Relaxed structures from a DFT study of C on O's site in Pb2ZrTiO6 (R3m)

They can include metastable forms and reference structures, such as a clean host or a free molecule. Learned potentials proposed many of the starting structures, and made any amorphous part.

A periodic cell (CO35Pb12Ti6Zr6, charge -1, atomic moments summing to 0.6 μB), relaxed in r2SCAN:
60
Lattice="5.7339 -6.621 -4.7477 -2.867 8.2762 -4.7477 5.7339 6.621 4.7477" pbc="T T T"
O 4.265 2.407 -7.544
Ti 2.808 1.722 -6.273
O 4.245 0.729 -5.394
O 1.562 5.832 -5.351
O 5.829 -1.655 -5.332
O 7.376 5.777 -5.316
O 2.939 3.205 -5.18
O 4.502 5.645 -5.136
Pb 5.595 3.385 -4.818
Zr 5.615 0.059 -4.005
Zr 8.553 4.872 -3.874
Zr 2.839 5.032 -3.893
O 4.23 -0.94 -2.906
O 5.74 1.735 -2.893
O 1.414 4.057 -2.877
O 8.71 6.676 -2.92
O 1.606 9.113 -2.862
C 7.246 -0.898 -2.764
O 4.327 4.012 -2.776
O 7.06 4.073 -2.832
O 2.934 6.7 -2.797
O 4.338 8.96 -2.849
O 7.226 8.96 -2.826
Pb 5.738 -2.962 -2.574
Pb 8.33 1.401 -2.58
Pb -0.279 6.601 -2.63
Pb 2.763 1.86 -2.506
Pb 5.61 6.85 -2.518
Ti 2.831 -1.629 -1.51
Ti -0.052 3.302 -1.512
Ti 5.704 3.346 -1.505
Ti 2.823 8.284 -1.524
Ti 8.626 -1.675 -1.443
O 7.167 2.32 -0.589
O 2.943 -0.024 -0.496
O 4.396 2.382 -0.517
O 1.549 2.593 -0.543
O 4.321 7.414 -0.53
O 7.215 7.352 -0.541
O 1.478 7.511 -0.507
O 3.01 9.911 -0.545
O 8.776 -0.081 -0.428
O 10.166 2.483 -0.437
O 5.813 4.847 -0.414
O 4.489 12.374 -0.418
Pb 11.33 -0.098 -0.1
Pb 5.641 0.179 -0.117
Pb 2.688 4.993 -0.124
Pb 8.455 5.093 -0.094
Pb 5.659 10.015 -0.085
Zr 8.61 1.731 0.85
Zr 2.818 1.644 0.865
Zr 5.697 6.648 0.878
O 3.03 3.375 1.92
O 8.581 3.402 1.92
O 7.266 5.751 1.935
O 5.832 8.38 1.921
O 4.46 10.758 1.921
O 4.304 5.735 1.972
Pb 5.573 3.355 2.208

A periodic cell (CO35Pb12Ti6Zr6, charge +1, atomic moments summing to 0.6 μB), relaxed in r2SCAN:
60
Lattice="5.7339 -6.621 -4.7477 -2.867 8.2762 -4.7477 5.7339 6.621 4.7477" pbc="T T T"
O 4.225 2.474 -7.579
Ti 2.93 1.633 -6.2
O 5.598 -1.612 -5.435
O 2.825 3.28 -5.28
O 7.208 5.649 -5.328
O 1.418 5.808 -5.27
O 4.339 0.843 -5.22
O 4.359 5.866 -5.147
Pb 2.898 -1.588 -4.802
Pb 0.003 3.337 -4.778
Pb 5.781 3.2 -4.737
Zr 2.912 4.984 -3.957
Zr 5.851 -0.168 -3.859
Zr 8.601 5.002 -3.884
C 7.439 -1.682 -3.086
O 4.338 3.941 -2.858
O 4.197 8.982 -2.853
O 7.204 9.026 -2.851
O 4.265 -0.921 -2.824
O 5.881 1.612 -2.82
O 1.402 4.033 -2.843
O 7.112 4.036 -2.842
O 2.745 6.662 -2.808
O 8.605 6.717 -2.818
O 1.452 9.134 -2.797
Pb 5.422 -3.401 -2.508
Pb 2.872 1.831 -2.513
Pb 8.617 1.838 -2.485
Pb 0.031 6.711 -2.476
Pb 5.864 6.733 -2.432
Ti 2.861 -1.584 -1.464
Ti -0.012 3.339 -1.53
Ti 5.754 3.313 -1.479
Ti 2.866 8.378 -1.528
Ti 8.636 -1.59 -1.359
O 8.569 0.069 -0.556
O 1.39 2.441 -0.573
O 5.722 4.958 -0.579
Pb 2.977 5.252 -0.556
O 4.275 7.373 -0.566
O 2.874 0.027 -0.459
O 4.318 2.474 -0.51
O 7.165 2.522 -0.506
O 10.06 2.488 -0.502
O 1.471 7.387 -0.526
O 7.203 7.416 -0.531
O 2.917 9.865 -0.479
O 4.315 12.422 -0.539
Pb 5.659 0.031 -0.048
Pb 0.01 0.142 -0.032
Zr 2.821 1.747 0.832
Zr 8.544 1.668 0.869
Zr 5.709 6.623 0.905
O 2.414 3.75 1.736
O 8.635 3.392 1.935
O 7.251 5.69 1.911
O 5.717 8.365 1.876
O 4.354 10.627 1.857
O 4.317 5.67 1.977
Pb 5.785 3.543 2.291

A periodic cell (CO35Pb12Ti6Zr6, charge +3, atomic moments summing to 0.7 μB), relaxed in r2SCAN:
60
Lattice="5.7339 -6.621 -4.7477 -2.867 8.2762 -4.7477 5.7339 6.621 4.7477" pbc="T T T"
O 4.168 2.404 -7.563
Ti 2.84 1.624 -6.255
O 3.948 6.082 -5.581
O 2.767 3.343 -5.312
O 5.818 -1.639 -5.249
O 6.999 5.69 -5.162
O 4.096 0.787 -5.113
O 1.197 5.832 -5.091
Pb 5.946 3.412 -4.928
Zr 5.699 0.152 -4.167
Zr 2.861 4.96 -3.983
Zr 8.62 4.962 -3.882
O 3.036 -3.096 -2.861
O 1.736 -0.721 -2.932
O 4.458 4.242 -2.907
Pb 5.492 -3.678 -2.779
O 5.782 1.725 -2.81
O 7.162 4.042 -2.824
O 1.432 4.222 -2.783
O 8.434 6.728 -2.824
O 2.775 6.772 -2.844
O 7.211 9.136 -2.843
O 1.474 9.183 -2.81
Pb 0.225 6.404 -2.734
O 4.181 9.176 -2.749
Pb 2.674 1.612 -2.537
Pb 8.6 1.745 -2.484
Pb 5.812 6.543 -2.533
O 5.636 -1.073 -2.433
C 6.816 -1.379 -1.922
Ti 8.793 -1.582 -1.66
Ti 5.685 3.262 -1.624
Ti -0.036 3.343 -1.52
Ti 2.947 8.227 -1.497
Ti 2.718 -1.742 -1.449
O 3.017 0.047 -0.639
O 1.458 2.55 -0.551
O 5.85 5.024 -0.579
O 7.071 7.569 -0.572
O 4.16 12.547 -0.551
O 8.778 0.061 -0.478
O 10.068 2.544 -0.532
O 4.304 2.618 -0.537
O 7.183 2.582 -0.519
O 1.467 7.502 -0.462
O 4.311 7.517 -0.507
O 2.771 9.95 -0.529
Pb 2.899 4.69 -0.342
Pb 8.377 4.813 -0.261
Pb 5.811 9.798 -0.165
Pb 11.278 -0.042 -0.066
Pb 5.495 0.157 -0.014
Zr 8.498 1.623 0.832
Zr 5.773 6.605 0.83
Zr 2.748 1.612 0.862
O 2.989 3.404 1.834
O 4.153 5.888 1.851
O 5.854 8.407 1.88
O 4.435 10.77 1.91
Pb 5.543 3.057 2.182

A periodic cell (CO35Pb12Ti6Zr6, charge +6), relaxed in r2SCAN:
60
Lattice="5.7339 -6.621 -4.7477 -2.867 8.2762 -4.7477 5.7339 6.621 4.7477" pbc="T T T"
O 4.213 2.346 -7.565
Ti 2.863 1.688 -6.24
O 1.975 6.158 -5.701
O 4.155 5.955 -5.383
O 7.159 5.829 -5.275
O 2.695 3.301 -5.236
O 5.558 -1.747 -5.079
O 4.115 0.767 -5.128
Pb 5.982 3.311 -5.033
Zr 5.712 0.115 -4.119
Zr 8.663 4.946 -3.88
Zr 2.831 4.888 -3.819
Pb 5.478 -3.688 -3.155
O 3.108 -3.083 -2.871
O 1.186 4.245 -2.867
O 6.962 4.157 -2.875
O 7.204 9.082 -2.885
O 1.656 -0.774 -2.818
O 8.433 6.69 -2.83
O 2.684 6.756 -2.84
O 1.39 9.193 -2.787
O 5.569 1.666 -2.734
Pb 8.902 1.67 -2.651
O 4.196 4.101 -2.709
Pb 0.147 6.879 -2.727
O 4.168 9.23 -2.714
Pb 5.923 6.564 -2.571
Pb 2.921 1.725 -2.484
O 6.329 -1.094 -2.356
Ti 2.694 -1.668 -1.581
Ti 8.843 -1.623 -1.582
Ti 5.781 3.302 -1.624
Ti 0.009 3.391 -1.603
Ti 2.944 8.229 -1.561
C 6.055 -1.828 -1.341
O 3.079 -0.066 -0.568
O 8.556 -0.021 -0.571
O 1.368 2.468 -0.596
O 5.61 5.016 -0.556
O 7.026 7.539 -0.602
O 10.029 2.439 -0.506
O 4.255 2.568 -0.454
O 7.108 2.621 -0.471
O 1.321 7.537 -0.529
O 4.195 7.484 -0.477
O 2.689 9.953 -0.511
O 4.4 12.406 -0.47
Pb 8.672 4.767 -0.422
Pb 3.191 4.933 -0.35
Pb 5.833 9.705 -0.299
Pb 5.498 0.482 -0.063
Zr 8.521 1.574 0.735
Zr 5.835 6.599 0.824
Zr 2.745 1.802 0.866
O 5.621 8.408 1.825
O 2.784 3.512 1.938
O 4.146 5.861 1.873
O 4.177 10.677 2.115
Pb 5.715 3.099 2.207
Pb 5.683 6.568 4.671

A periodic cell (CO35Pb12Ti6Zr6, charge +5, atomic moments summing to 0.7 μB), relaxed in r2SCAN:
60
Lattice="5.7339 -6.621 -4.7477 -2.867 8.2762 -4.7477 5.7339 6.621 4.7477" pbc="T T T"
O 4.164 2.519 -7.533
Pb 2.53 4.746 -7.112
Ti 2.888 1.639 -6.259
O 4.192 5.835 -5.465
O 4.265 0.702 -5.265
O 7.033 5.696 -5.283
O 2.737 3.187 -5.121
O 1.225 5.793 -5.083
Pb 0.104 3.478 -5.032
Pb 5.902 3.388 -4.825
O 6.467 -1.81 -4.463
C 7.001 -2.96 -4.047
Zr 5.627 0.1 -3.982
Zr 2.956 5.017 -3.952
Zr 8.658 5.018 -3.865
O 4.376 4.009 -2.861
O 8.492 6.756 -2.859
O 5.861 1.615 -2.767
O 7.135 4.016 -2.829
O 2.826 6.693 -2.819
O 4.157 9.1 -2.849
O 4.247 -0.906 -2.736
O 0.096 1.725 -2.712
O 1.403 4.144 -2.679
Pb 0.314 6.693 -2.696
O 1.426 9.034 -2.709
O 7.114 9.03 -2.711
Pb 2.961 1.908 -2.636
Pb 8.463 1.854 -2.561
Pb 5.901 6.803 -2.489
Ti -0.073 3.224 -1.723
Ti 2.886 -1.561 -1.54
Ti 8.692 -1.634 -1.465
Ti 5.733 3.33 -1.466
Ti 2.935 8.386 -1.491
O 8.422 -0.034 -0.569
Pb 3.136 5.309 -0.608
O 2.674 0.037 -0.455
O 4.298 2.447 -0.542
O 7.143 2.491 -0.502
O 10.066 2.58 -0.466
O 5.75 4.936 -0.493
O 7.204 7.324 -0.505
O 1.511 7.362 -0.458
O 4.343 7.476 -0.54
O 4.195 12.467 -0.529
O 2.84 9.912 -0.446
O 1.338 2.719 -0.269
Pb 0.152 -0.017 -0.057
Pb 5.886 0.066 -0.118
Pb 8.425 5.076 -0.133
Zr 8.635 1.695 0.801
Zr 2.971 1.577 0.855
Zr 5.69 6.626 0.901
O 2.382 3.675 1.488
O 7.177 5.676 1.919
O 4.054 5.782 1.896
O 8.479 3.34 2.033
O 4.401 10.803 2.031
Pb 5.996 3.388 2.216

A periodic cell (CO77Pb26Ti13Zr13, charge -2), relaxed in r2SCAN:
130
Lattice="11.4679 -3.3105 4.7477 8.6009 1.6552 -9.4954 2.867 8.2762 9.4954" pbc="T T T"
O 10.019 2.411 -7.642
Ti 8.579 1.654 -6.225
O 12.946 0.781 -5.308
O 15.784 0.785 -5.315
O 10.102 0.879 -5.326
O 8.712 3.348 -5.32
O 7.263 0.899 -5.186
Pb 11.435 3.318 -4.777
Zr 11.445 0.023 -3.859
Zr 8.606 4.987 -3.851
Zr 17.222 -0.006 -3.846
O 15.673 -0.837 -2.862
O 17.22 1.749 -2.869
O 11.485 1.789 -2.886
O 7.116 4.034 -2.894
O 12.806 4.122 -2.88
O 12.981 -0.837 -2.849
O 18.808 -0.782 -2.839
O 5.707 1.771 -2.837
O 10.131 4.099 -2.84
Pb 14.393 1.735 -2.464
Pb 8.582 1.722 -2.414
Pb 11.407 6.627 -2.405
Ti 14.322 -1.624 -1.507
Ti 5.72 3.338 -1.499
Ti 11.472 3.326 -1.488
Ti 17.217 3.342 -1.496
O 2.928 0.022 -0.576
O 15.826 2.429 -0.557
O 12.964 2.505 -0.597
O 18.667 2.456 -0.571
O 11.57 4.975 -0.55
O 12.907 7.5 -0.559
O 8.617 0.013 -0.538
O 14.383 -0.016 -0.537
O 10.103 2.437 -0.544
O 4.309 2.525 -0.55
O 7.192 2.523 -0.536
O 17.246 4.943 -0.527
O 10.01 7.407 -0.528
Pb 5.731 -0.008 0.002
Pb 11.426 0.004 -0.018
Pb 17.191 0.087 -0.041
Pb 14.282 4.967 -0.044
Pb 8.45 5.063 0.021
Zr 2.918 1.712 0.903
Zr 8.597 1.671 0.904
Zr 14.306 1.654 0.869
Zr 17.196 6.628 0.874
Zr 11.462 6.655 0.897
O 14.405 3.417 1.835
O 11.516 -1.56 1.884
O 4.38 0.713 1.904
O 7.117 0.757 1.918
O 10.142 0.756 1.888
O 12.847 0.757 1.9
O 15.891 0.831 1.867
O 2.821 3.423 1.922
O 20.09 3.429 1.877
O 15.732 5.736 1.894
O 13.028 5.754 1.862
O 18.79 5.808 1.859
O 11.508 8.394 1.917
O 8.746 3.344 1.971
O 10.103 5.693 1.977
C 7.264 5.769 1.951
Pb 17.031 3.35 2.245
Pb 5.83 3.718 2.226
Pb 8.347 8.023 2.23
Pb 8.533 -1.633 2.329
Pb 14.275 -1.638 2.325
Pb 11.329 3.389 2.31
Pb 14.335 8.404 2.311
Ti 14.289 5.022 3.243
Ti 11.457 0.011 3.27
Ti 5.746 0.068 3.273
Ti 8.573 4.999 3.268
Ti 20.047 4.985 3.258
O 17.215 1.682 4.137
O 15.747 4.116 4.096
O 12.913 -0.865 4.187
O 10.055 -0.843 4.19
O 11.52 1.616 4.236
O 10.162 4.096 4.211
O 12.957 4.106 4.206
O 4.405 4.245 4.152
O 18.617 4.201 4.154
O 14.352 6.622 4.211
O 20.111 6.622 4.193
O 5.76 1.587 4.301
O 7.292 4.044 4.316
O 8.795 6.61 4.293
Pb 11.506 -3.258 4.747
Pb 8.571 1.738 4.723
Pb 14.242 1.735 4.691
Pb 11.354 6.614 4.698
Pb 5.698 6.676 4.679
Pb 17.17 6.777 4.686
Zr 5.725 3.338 5.626
Zr 17.126 3.401 5.572
Zr 8.604 8.335 5.617
Zr 11.451 3.33 5.651
O 9.939 2.437 6.643
O 15.65 2.425 6.565
O 11.507 5.092 6.638
O 17.173 5.131 6.593
O 4.439 7.449 6.628
O 7.155 7.35 6.632
O 7.216 2.393 6.682
O 12.995 2.458 6.666
O 5.764 5.07 6.66
O 10.131 7.429 6.657
O 12.838 7.426 6.674
Pb 8.527 5.113 7.029
Pb 11.458 -0.03 7.063
Pb 14.267 5.043 7.063
Ti 14.324 1.684 7.998
Ti 5.725 6.648 7.993
Ti 11.452 6.659 8.002
O 14.383 3.35 8.915
O 18.609 5.691 8.905
O 7.189 5.811 8.936
O 10.036 5.814 8.915
O 15.764 5.814 8.919
O 12.962 0.864 8.997
O 12.908 5.807 8.952
Pb 11.457 3.333 9.482
Zr 14.334 4.976 10.381
O 12.88 4.046 11.394
O 8.659 6.712 11.366

A periodic cell (CO77Pb26Ti13Zr13), relaxed in r2SCAN:
130
Lattice="11.4679 -3.3105 4.7477 8.6009 1.6552 -9.4954 2.867 8.2762 9.4954" pbc="T T T"
O 9.913 2.459 -7.633
Ti 8.595 1.656 -6.247
O 7.177 0.841 -5.303
O 10.039 0.838 -5.298
O 12.892 0.789 -5.319
O 15.758 0.825 -5.326
O 8.59 3.326 -5.35
Pb 11.481 3.316 -4.778
Zr 11.505 0.002 -3.855
Zr 17.184 0.063 -3.887
Zr 8.592 4.975 -3.904
O 12.981 -1.031 -2.903
O 15.701 -0.921 -2.884
O 18.682 -0.902 -2.885
O 5.734 1.761 -2.888
O 10.096 4.023 -2.902
O 7.077 4.089 -2.895
O 12.795 4.097 -2.877
O 11.537 1.73 -2.849
O 17.185 1.762 -2.836
Pb 8.57 1.738 -2.469
Pb 14.34 1.798 -2.465
Pb 11.519 6.722 -2.445
Ti 5.675 3.306 -1.555
Ti 14.321 -1.628 -1.496
Ti 17.192 3.318 -1.497
Ti 11.468 3.358 -1.509
O 2.86 0.008 -0.567
O 14.288 0.003 -0.604
O 4.274 2.476 -0.58
O 7.123 2.484 -0.625
O 10.031 2.506 -0.56
O 12.91 2.53 -0.564
O 18.648 2.52 -0.582
O 11.496 4.991 -0.587
O 17.209 4.991 -0.575
O 12.876 7.488 -0.567
O 8.6 0.046 -0.503
O 15.776 2.478 -0.542
O 9.995 7.419 -0.538
Pb 8.638 5.252 -0.4
Pb 17.171 0.008 -0.074
Pb 5.7 0.009 -0.019
Pb 11.355 0.142 -0.019
Pb 14.323 4.992 -0.031
Zr 8.509 1.769 0.832
Zr 2.842 1.659 0.867
Zr 14.301 1.662 0.863
Zr 11.45 6.624 0.912
Zr 17.205 6.639 0.884
O 8.131 3.733 1.711
C 7.357 5.012 1.657
O 11.366 -1.485 1.829
O 15.8 0.695 1.809
O 20.092 3.407 1.85
O 4.332 0.729 1.887
O 7.084 0.8 1.888
O 12.78 0.789 1.869
O 10.038 0.968 1.914
O 2.82 3.421 1.858
O 14.395 3.389 1.91
O 13.013 5.714 1.851
O 15.709 5.741 1.909
O 18.732 5.748 1.865
O 11.505 8.383 1.89
O 10.062 5.659 1.968
Pb 14.305 -1.634 2.298
Pb 8.555 -1.479 2.285
Pb 5.521 3.392 2.25
Pb 11.51 3.439 2.299
Pb 17.13 3.354 2.284
Pb 14.329 8.296 2.318
Pb 8.535 8.46 2.274
Ti 20.067 5.05 3.211
Ti 5.707 0.022 3.274
Ti 11.459 0.051 3.26
Ti 8.6 5.046 3.318
Ti 14.374 4.97 3.278
O 17.05 1.679 4.04
O 12.867 -0.869 4.142
O 10.035 3.947 4.106
O 18.654 4.079 4.126
O 10.005 -0.8 4.163
O 11.547 1.618 4.245
O 12.904 4.137 4.176
O 4.292 4.178 4.184
O 15.798 4.157 4.238
O 14.285 6.619 4.178
O 20.056 6.618 4.19
O 8.527 6.677 4.168
O 5.685 1.599 4.264
O 7.26 4.085 4.338
Pb 11.451 -3.295 4.717
Pb 14.291 1.713 4.693
Pb 8.564 1.797 4.692
Pb 17.227 6.482 4.744
Pb 5.675 6.69 4.718
Pb 11.532 6.707 4.732
Zr 17.317 3.131 5.628
Zr 11.44 3.341 5.618
Zr 5.73 3.357 5.607
Zr 8.592 8.287 5.629
O 15.659 2.425 6.607
O 9.9 2.473 6.61
O 12.963 2.472 6.649
O 17.389 4.913 6.637
O 11.432 5.095 6.608
O 4.349 7.438 6.621
O 7.057 7.416 6.621
O 10.127 7.442 6.638
O 12.817 7.418 6.628
O 7.183 2.401 6.676
O 5.678 5.084 6.652
Pb 11.476 0.004 7.035
Pb 14.346 4.973 7.037
Pb 8.595 4.968 7.078
Ti 14.294 1.703 7.988
Ti 5.724 6.639 8.002
Ti 11.449 6.668 8
O 12.89 0.831 8.906
O 14.309 3.325 8.936
O 15.8 5.727 8.916
O 7.151 5.8 8.938
O 10.025 5.829 8.922
O 12.895 5.805 8.891
O 18.663 5.864 8.939
Pb 11.459 3.299 9.442
Zr 14.296 5.037 10.364
O 12.831 4.076 11.383
O 8.617 6.73 11.359

A periodic cell (CO77Pb26Ti13Zr13, charge +2, atomic moments summing to 1.3 μB), relaxed in r2SCAN:
130
Lattice="11.4679 -3.3105 4.7477 8.6009 1.6552 -9.4954 2.867 8.2762 9.4954" pbc="T T T"
O 9.932 2.406 -7.641
Ti 8.648 1.663 -6.259
O 8.602 3.303 -5.351
O 7.194 0.819 -5.32
O 10.037 0.801 -5.309
O 12.902 0.825 -5.332
O 15.78 0.838 -5.326
Pb 11.561 3.315 -4.792
Zr 8.631 4.963 -3.97
Zr 11.555 -0.008 -3.872
Zr 17.229 0.024 -3.896
O 13.002 -1.015 -2.906
O 15.71 -0.905 -2.896
O 18.692 -0.94 -2.891
O 11.487 1.743 -2.861
O 5.722 1.769 -2.893
O 17.191 1.753 -2.876
O 7.078 4.13 -2.912
O 10.08 4.055 -2.875
O 12.821 4.114 -2.888
Pb 8.748 1.71 -2.515
Pb 14.464 1.708 -2.472
Pb 11.691 6.704 -2.508
Ti 14.381 -1.656 -1.504
Ti 5.755 3.295 -1.548
Ti 11.55 3.328 -1.534
Ti 17.231 3.344 -1.519
Pb 8.882 5.191 -0.65
O 2.903 -0.009 -0.575
O 14.322 0.001 -0.615
O 4.304 2.472 -0.589
O 7.16 2.475 -0.632
O 10.043 2.535 -0.575
O 12.925 2.519 -0.568
O 15.792 2.487 -0.58
O 18.659 2.499 -0.608
O 11.442 4.985 -0.595
O 17.231 4.98 -0.575
O 10.021 7.42 -0.565
O 12.917 7.457 -0.561
O 8.656 0.025 -0.511
Pb 17.232 0.001 -0.075
Pb 11.472 0.072 -0.053
Pb 5.714 0.033 -0.047
Pb 14.387 5.009 -0.037
Pb 11.474 9.873 -0.047
Zr 2.82 1.631 0.831
Zr 8.576 1.662 0.761
Zr 14.372 1.664 0.844
Zr 11.466 6.586 0.907
C 7.406 4.873 1.539
O 8.124 3.77 1.659
O 11.375 -1.488 1.824
O 15.823 0.705 1.821
O 12.803 0.815 1.846
O 4.371 0.798 1.859
O 7.095 0.836 1.874
O 10.078 0.955 1.91
O 2.892 3.389 1.853
O 14.358 3.393 1.9
O 20.051 3.357 1.897
O 9.958 5.723 1.938
O 13.003 5.707 1.87
O 18.738 5.723 1.87
O 15.706 5.756 1.887
O 11.473 8.356 1.868
Pb 17.305 3.297 2.231
Pb 8.668 -1.556 2.275
Pb 14.429 -1.6 2.264
Pb 5.427 3.161 2.255
Pb 11.656 3.308 2.274
Pb 14.372 8.268 2.303
Pb 8.703 8.435 2.274
Ti 5.768 -0.018 3.244
Ti 11.49 0.038 3.236
Ti 20.109 5.02 3.205
Ti 14.408 4.96 3.258
Ti 8.735 5.036 3.382
O 12.903 -0.837 4.133
O 17.107 1.673 4.063
O 10.029 -0.783 4.163
O 5.687 1.633 4.199
O 11.548 1.646 4.201
O 10.066 4.026 4.155
O 4.281 4.116 4.182
O 12.946 4.125 4.175
O 18.681 4.096 4.155
O 7.247 4.17 4.238
O 15.824 4.155 4.243
O 14.314 6.618 4.171
O 20.086 6.627 4.16
O 8.585 6.653 4.198
Pb 14.37 1.643 4.67
Pb 8.664 1.684 4.69
Pb 17.282 6.507 4.72
Pb 5.764 6.681 4.709
Pb 11.602 6.717 4.702
Zr 17.26 3.208 5.549
Zr 5.81 3.339 5.574
Zr 11.527 3.339 5.625
Zr 8.653 8.294 5.637
O 7.262 2.42 6.628
O 9.991 2.413 6.603
O 13.016 2.422 6.627
O 15.729 2.417 6.616
O 17.347 4.92 6.634
O 5.679 5.064 6.627
O 11.485 5.081 6.628
O 4.374 7.402 6.632
O 7.096 7.396 6.613
O 12.839 7.441 6.621
O 10.143 7.407 6.653
Pb 11.491 0.089 6.997
Pb 14.453 4.966 7.031
Pb 8.661 5.016 7.071
Ti 14.347 1.694 7.99
Ti 5.77 6.634 7.997
Ti 11.508 6.622 7.98
O 12.899 0.844 8.887
O 14.359 3.312 8.935
O 7.192 5.783 8.917
O 10.078 5.794 8.933
O 12.93 5.785 8.896
O 15.818 5.751 8.922
O 18.674 5.829 8.934
Pb 11.511 3.348 9.433
Zr 8.639 4.985 10.378
Zr 14.355 5.012 10.362
O 12.835 4.08 11.354
O 8.607 6.745 11.358

A periodic cell (CO77Pb26Ti13Zr13, charge +4), relaxed in r2SCAN:
130
Lattice="11.4679 -3.3105 4.7477 8.6009 1.6552 -9.4954 2.867 8.2762 9.4954" pbc="T T T"
O 9.897 2.526 -7.563
Ti 8.624 1.642 -6.253
O 12.914 0.803 -5.307
O 15.728 0.755 -5.321
O 7.154 0.866 -5.326
O 10.047 0.851 -5.305
O 8.551 3.319 -5.297
Pb 11.443 3.261 -4.814
Zr 11.47 0.005 -3.863
Zr 17.182 -0.001 -3.913
Zr 8.588 4.933 -3.892
O 15.704 -0.93 -2.906
O 18.68 -0.863 -2.852
O 13.031 -0.83 -2.873
O 5.818 1.784 -2.895
O 11.49 1.785 -2.866
O 17.145 1.771 -2.871
O 10.173 4.181 -2.903
O 12.879 4.109 -2.797
O 7.101 4.197 -2.772
Pb 14.322 1.6 -2.47
Pb 11.435 6.536 -2.491
Pb 8.542 1.529 -2.441
Ti 14.335 -1.695 -1.534
Ti 5.735 3.256 -1.483
Ti 11.489 3.273 -1.516
Ti 17.199 3.305 -1.539
O 14.413 0.031 -0.619
O 4.331 2.451 -0.552
O 9.987 2.577 -0.579
O 15.696 2.635 -0.604
O 11.392 4.983 -0.575
O 12.916 7.436 -0.583
O 10.101 7.526 -0.617
O 2.859 -0.008 -0.524
O 8.674 0.023 -0.536
O 7.186 2.494 -0.545
O 12.865 2.485 -0.537
O 18.53 2.483 -0.501
Pb 8.776 4.722 -0.273
Pb 17.209 -0.151 -0.099
Pb 5.658 -0.149 -0.107
Pb 11.434 -0.068 -0.063
Pb 14.348 4.853 -0.067
Zr 2.764 1.613 0.841
Zr 14.346 1.595 0.825
Zr 11.535 6.642 0.821
Zr 8.593 1.644 0.918
Zr 17.159 6.567 0.89
O 3.018 3.493 1.811
O 8.64 3.486 1.838
O 9.901 5.867 1.811
O 11.434 -1.545 1.885
O 4.336 0.784 1.89
O 7.064 0.778 1.898
O 12.837 0.796 1.869
O 10.164 0.859 1.919
O 15.917 0.862 1.88
O 14.268 3.382 1.874
O 20.055 3.426 1.858
O 15.649 5.724 1.89
O 12.973 5.779 1.895
O 18.746 5.816 1.889
O 11.467 8.41 1.851
Pb 5.496 2.853 2.002
Pb 17.231 2.983 2.089
Pb 8.494 -1.784 2.225
Pb 11.633 3.112 2.231
Pb 14.301 -1.785 2.28
O 5.776 5.501 2.316
Pb 14.347 8.223 2.301
Pb 8.677 8.414 2.291
C 6.897 5.187 2.852
Ti 8.961 5.038 3.142
Ti 11.421 -0.048 3.218
Ti 14.284 4.973 3.218
Ti 20.125 4.957 3.199
Ti 5.738 -0.037 3.253
O 6.919 4.396 3.893
O 20.142 6.641 4.149
O 10.057 -0.759 4.249
O 12.933 -0.795 4.16
O 5.741 1.644 4.185
O 11.643 1.643 4.197
O 17.192 1.645 4.248
O 12.85 4.202 4.159
O 8.735 6.607 4.207
O 14.334 6.631 4.181
O 4.114 4.047 4.255
O 10.001 4.009 4.3
O 15.648 4.094 4.287
O 18.722 4.145 4.251
Pb 14.176 1.495 4.478
Pb 22.845 6.553 4.639
Pb 8.653 1.682 4.693
Pb 11.551 6.608 4.74
Pb 17.174 6.749 4.676
Pb 5.599 6.857 4.783
Zr 17.215 3.486 5.312
Zr 5.627 3.323 5.565
Zr 11.54 3.286 5.637
Zr 8.623 8.228 5.616
O 7.374 2.646 6.467
O 13.296 2.568 6.526
O 5.782 5.112 6.583
O 12.852 7.407 6.644
O 10.091 2.319 6.661
O 17.173 5.003 6.661
O 11.531 5.052 6.661
O 4.372 7.497 6.682
O 7.085 7.513 6.693
O 10.175 7.468 6.675
Pb 11.281 -0.115 6.992
Pb 8.502 4.872 6.996
Pb 14.23 4.988 7.014
Ti 14.209 1.569 8.033
Ti 5.734 6.583 7.993
Ti 11.432 6.61 8.022
O 12.762 0.892 8.852
O 8.64 3.347 8.889
O 14.475 3.307 8.866
O 7.193 5.831 8.929
O 12.932 5.817 8.926
O 18.671 5.831 8.938
O 10.062 5.84 8.999
O 15.804 5.862 8.995
Pb 11.35 3.3 9.425
Zr 14.284 4.959 10.342
O 12.799 4.1 11.344
O 8.575 6.707 11.372
